Relaxed structures: FeAl6

One point defect at a time was put into FeAl6: Fe vacancy; B interstitial; O interstitial. The perfect cell has 28 atoms. Its lattice was held, and the atoms relaxed.

FeAl6 (Cmcm), relaxed in PBEsol (GPAW):
{"group": "Cmcm", "cell": {"a": 7.383, "b": 6.435, "c": 8.732}, "sites": [["Al", "8e", 0.1768, 0.5, 0], ["Al", "8f", 0, 0.1469, 0.0987], ["Al", "8g", 0.1815, 0.2095, 0.75], ["Fe", "4c", 0, 0.4611, 0.25]]}

A neutral Fe vacancy in FeAl6 (Cmcm), 28-atom cell, relaxed in PBEsol (GPAW):
{"group": "Imm2", "cell": {"a": 7.383, "b": 17.465, "c": 6.435}, "sites": [["Al", "4c", 0.1805, 0, 0.7887], ["Al", "4c", 0.1854, 0.5, 0.7794], ["Al", "4d", 0, 0.0752, 0.1421], ["Al", "4d", 0, 0.1817, 0.8607], ["Al", "4d", 0, 0.3342, 0.8473], ["Al", "4d", 0, 0.4262, 0.1573], ["Al", "8e", 0.1753, 0.1246, 0.5069], ["Al", "8e", 0.1811, 0.3745, 0.493], ["Al", "8e", 0.1816, 0.2476, 0.2107], ["Fe", "2a", 0, 0, 0.4608], ["Fe", "4d", 0, 0.2522, 0.5422]]}

A neutral B interstitial in FeAl6 (Cmcm), 28-atom cell, relaxed in PBEsol (GPAW):
29
Lattice="0 6.4352 0 -7.3833 0 0 3.6916 -3.2176 8.7323" pbc="T T T"
Al 0 0.95 0.84
Al -3.692 4.187 0.837
Al -5.124 1.924 1.946
Al -2.259 1.924 1.946
Fe -3.692 -0.218 2.222
Fe 0 2.963 2.19
Al -6.041 5.086 2.224
Al -1.342 5.086 2.224
B -3.692 1.469 3.415
Al 0 0.916 3.482
Al -3.692 4.092 3.523
Al -5.002 -0.006 4.429
Al -2.381 -0.006 4.429
Al -1.304 3.187 4.364
Al 1.304 3.187 4.364
Al 0 -0.953 5.253
Al -3.692 2.258 5.357
Al -2.347 -1.918 6.551
Al 2.347 -1.918 6.551
Fe -3.692 0.186 6.635
Al -1.323 1.328 6.578
Al 1.323 1.328 6.578
Fe 0 3.468 6.567
Al 0 -0.986 7.938
Al -3.692 2.274 7.908
Al -2.394 0.064 8.716
Al 2.394 0.064 8.716
Al -1.311 3.175 8.726
Al 1.311 3.175 8.726

A neutral O interstitial in FeAl6 (Cmcm), 28-atom cell, relaxed in PBEsol (GPAW):
29
Lattice="0 6.4352 0 -7.3833 0 0 3.6916 -3.2176 8.7323" pbc="T T T"
Al -0.007 0.954 0.803
Al -3.673 4.155 0.789
Al -5.968 5.051 2.011
Fe -3.549 -0.3 2.086
Al -2.269 1.834 2.137
Al -4.968 1.958 2.105
Fe 0.063 2.979 2.159
Al -1.23 5.14 2.189
O -5.401 0.281 2.959
Al -3.515 4.09 3.421
Al 0.161 0.932 3.463
Al -2.327 0.08 4.309
Al 1.39 3.392 4.332
Al -1.209 3.101 4.362
Al -4.915 -0.371 4.606
Al -3.701 2.245 5.188
Al -0.043 -0.908 5.27
Al -2.317 -1.904 6.439
Al 1.364 1.338 6.431
Fe -3.652 0.225 6.534
Fe 0.049 3.472 6.542
Al -1.307 1.347 6.576
Al 2.42 -1.954 6.74
Al -3.62 2.249 7.832
Al 0.071 -0.963 7.874
Al -1.263 -3.168 8.651
Al -2.355 -0.083 8.66
Al 2.431 0.083 8.728
Al 1.348 3.104 8.705
